Crystal record: VIr4Pd3 (I4/mmm)

VIr4Pd3 was modelled from VPt4Ni3 (I4/mmm) by replacing Pt by Ir, then replacing Ni by Pd.

r2SCAN: meta-GGA DFT (our DFT code), gave the structure
HSE06: hybrid DFT (our DFT code), relaxed for itself
PBEsol: plane-wave DFT (our DFT code), relaxed for itself
WC+SOC: all-electron DFT with the Wu-Cohen GGA (FLEUR), at the r2SCAN geometry

Computing times, on virtual CPUs of a shared AMD EPYC server
Method | k-points | One run
r2SCAN (our DFT code) | 10×10×10 | 92 s on 1 CPU
PBEsol (our DFT code) | 10×10×10 | 47 s on 1 CPU
WC+SOC (FLEUR) | 10×10×10 | not given
v2-sregTM (VASP) | 10×10×10 | not given
r2SCAN (our DFT code, second run) | 10×10×10 | 49 s on 1 CPU
HSEsol (our DFT code) | 8×8×8 | 57 s on 8 CPUs
HSE06 (our DFT code) | 8×8×8 | 50 s on 8 CPUs
One run is the wall time to compute the 8-atom cell from scratch, at fixed geometry with those k-points, plus any analysis of its bands, orbitals and charges, which differs between methods.

HSE06 tends to make a metal's bands too wide and its moments too large, so a GGA is often nearer to measurement. The density of states is a broadened average over interpolated bands, and can be 20% or more from the value at the Fermi level itself.

The crystal is tetragonal (I4/mmm). Its primitive cell in fractional coordinates:
a, b, c = 3.855, 3.855, 8.13 Å; α, β, γ = 103.71°, 76.29°, 90°
V 0 0 0
Pd 0.5 0.5 0
Pd 0.2543 0.7457 0.4914
Pd 0.7457 0.2543 0.5086
Ir 0.6189 0.8811 0.7622
Ir 0.3811 0.1189 0.2378
Ir 0.1189 0.3811 0.7622
Ir 0.8811 0.6189 0.2378

At 0 K, PBEsol finds no imaginary vibration at the zone centre.

Formation energy (eV/atom): r2SCAN gives −0.100, HSE06 gives −0.117, PBEsol gives −0.099
Volume per atom (Å³): r2SCAN gives 14.23, HSE06 gives 14.05, PBEsol gives 14.00
Bulk modulus (GPa): r2SCAN gives 279, HSE06 gives 288, PBEsol gives 294
Density of states at E_F (states/eV per atom): r2SCAN gives 0.85, HSE06 gives 0.61, PBEsol gives 0.89, WC+SOC gives 0.93
Shear modulus (GPa): r2SCAN gives 137, HSE06 gives 144, PBEsol gives 147
Debye temperature from elasticity (K): r2SCAN gives 394, HSE06 gives 403, PBEsol gives 407

It has no band gap in r2SCAN, and the states at the Fermi level are mainly Ir d and Pd d. It has none in HSEsol or HSE06 either.